Relaxed structures: Sn2Si4GeC

Shear strain was applied to Sn2Si4GeC between [001] and [010]. The strain is the decrease of the right angle between them, in hundredths of a radian. Indices refer to the conventional cell of the ordered crystal (Pm). Only the atoms relaxed in the strained cells.

Sn2Si4GeC (Pm), +1.12% shear strain between [001] and [010], relaxed in r2SCAN (VASP):
8
Lattice="6.793 0.0381 0.004 -0.0218 -3.8999 0 -2.332 -0.013 -6.3095" pbc="T T T"
Si -0.831 -1.944 -5.61
Sn 1.932 -0.003 -5.609
Ge -1.181 -1.955 -3.185
Si 2.216 0.011 -2.991
Si -0.023 -0.007 -2.464
Si 3.293 -1.938 -2.1
C 3.258 -1.938 -0.114
Sn 0.09 -3.876 -0.001

Sn2Si4GeC (Pm), +1.12% shear strain between [001] and [010], relaxed in PBEsol (GPAW):
8
Lattice="6.7803 0.038 -0.0031 -0.0218 -3.8897 0 -2.321 -0.013 -6.2885" pbc="T T T"
Sn -2.241 -3.877 -6.276
Si -0.808 -1.937 -5.598
Sn 1.917 -0.003 -5.598
Ge 5.592 -1.914 -3.184
Si 2.219 0.011 -2.985
Si -0.02 -0.009 -2.453
Si 3.293 -1.933 -2.097
C 3.268 -1.933 -0.119

Sn2Si4GeC (Pm), +2.25% shear strain between [001] and [010], relaxed in r2SCAN (VASP):
8
Lattice="6.793 0.0765 0.004 -0.0438 -3.8999 0 -2.332 -0.0262 -6.3095" pbc="T T T"
Si -0.842 -1.939 -5.61
Sn 1.932 -0.004 -5.609
Ge -1.192 -1.96 -3.185
Si 2.216 0.022 -2.991
Si -0.023 -0.013 -2.463
Si 3.282 -1.924 -2.1
C 3.247 -1.926 -0.114
Sn 0.068 -3.854 0

Sn2Si4GeC (Pm), +2.25% shear strain between [001] and [010], relaxed in PBEsol (GPAW):
8
Lattice="6.7803 0.0763 -0.0031 -0.0438 -3.8897 0 -2.321 -0.0261 -6.2885" pbc="T T T"
Sn -2.263 -3.864 -6.276
Si -0.819 -1.93 -5.598
Sn 1.918 -0.006 -5.597
Ge 5.581 -1.882 -3.184
Si 2.219 0.022 -2.985
Si -0.02 -0.018 -2.453
Si 3.283 -1.921 -2.096
C 3.258 -1.921 -0.119

Sn2Si4GeC (Pm), +3.38% shear strain between [001] and [010], relaxed in r2SCAN (VASP):
8
Lattice="6.793 0.1149 0.004 -0.0659 -3.8999 0 -2.332 -0.0394 -6.3095" pbc="T T T"
Si -0.852 -1.936 -5.611
Sn 1.933 -0.006 -5.609
Ge -1.204 -1.964 -3.186
Si 2.215 0.033 -2.99
Si -0.023 -0.018 -2.463
Si 3.271 -1.911 -2.099
C 3.237 -1.914 -0.114
Sn 0.046 -3.833 -0.001

Sn2Si4GeC (Pm), +3.38% shear strain between [001] and [010], relaxed in PBEsol (GPAW):
8
Lattice="6.7803 0.1146 -0.0031 -0.0657 -3.8897 0 -2.321 -0.0393 -6.2885" pbc="T T T"
Sn -2.286 -3.852 -6.277
Si -0.83 -1.923 -5.599
Sn 1.919 -0.009 -5.597
Ge 5.569 -1.85 -3.185
Si 2.218 0.034 -2.984
Si -0.02 -0.027 -2.453
Si 3.272 -1.908 -2.096
C 3.247 -1.909 -0.118
